Cubic Ta4CoRh from first principles

This crystal was derived from Cr2Rh (Fd-3m) by making a 1 + 1 superlattice of Rh and Co (001) planes, then replacing Cr by Ta.

Our DFT code relaxed the cell in r2SCAN, with our DFT code's soft PAW datasets, plane waves to 500 eV, Gaussian smearing of 0.1 eV. A copy was also relaxed with the hybrid HSE06 (our DFT code), PBEsol (our DFT code) and the machine-learned potential SevenNet-l3i5.

Computing times, on virtual CPUs of a shared AMD EPYC server
Method | k-points | One run
r2SCAN (our DFT code) | 11×11×11 | 58 s on 1 CPU
r2SCAN (VASP) | 11×11×11 | not given
PBEsol (our DFT code) | 11×11×11 | 41 s on 1 CPU
TPSS (VASP) | 11×11×11 | not given
MS-B86bl (VASP) | 11×11×11 | not given
HSE06 (our DFT code) | 9×9×9 | 96 s on 8 CPUs
SevenNet-l3i5 | n/a | under 1 s on 1 CPU
One run is the wall time to compute the 6-atom cell from scratch, at fixed geometry with those k-points, plus any analysis of its bands, orbitals and charges, which differs between methods.

A machine-learned potential finds that this structure, once disturbed, distorts and gains at least 654 meV per atom. The properties listed below are for a state without spin. A further run found that under PBEsol a magnetic state lies lower, so the missing moment comes from the set-up and isn't that functional's prediction. Bulk Ta4CoRh was computed without spin, since parallel spins gain little or nothing in it. At its relaxed geometry under PBEsol, an antiparallel start keeps its moments and ends about 25 meV per magnetic atom lower, so the moment, gap and stability given are not the ground state's. HSE06 tends to make a metal's bands too wide and its moments too large, so a GGA is often nearer to measurement. The density of states is a broadened average over interpolated bands, and can be 20% or more from the value at the Fermi level itself.

The crystal is cubic, F-43m (No. 216), with a = 7.421 Å. Its sites are Ta 16e (0.125, 0.125, 0.625); Co 4a (0, 0, 0); Rh 4c (1/4, 1/4, 1/4).

At 0 K, PBEsol finds it unstable, with imaginary vibration at the zone centre (down to 40i cm⁻¹). In r2SCAN it is unstable against its elements, as long as it has no moment.

Formation energy (eV/atom): r2SCAN gives 0.574, HSE06 gives 0.665, PBEsol gives 0.515, SevenNet-l3i5 gives 0.707
Volume per atom (Å³): r2SCAN gives 17.03, HSE06 gives 16.96, PBEsol gives 16.77, SevenNet-l3i5 gives 17.47
Bulk modulus (GPa): r2SCAN gives 179, HSE06 gives 180, PBEsol gives 185
Density of states at E_F (states/eV per atom): r2SCAN gives 0.53, HSE06 gives 0.37, PBEsol gives 0.61
Shear modulus (GPa): r2SCAN gives 71, HSE06 gives 73, PBEsol gives 73
Debye temperature from elasticity (K): r2SCAN gives 288, HSE06 gives 291, PBEsol gives 291
Highest phonon at Γ (cm⁻¹): HSE06 gives 329, PBEsol gives 326, SevenNet-l3i5 gives 255

It has no band gap in r2SCAN, and the states at the Fermi level are mainly Ta d and Co d. It has none in HSE06 either.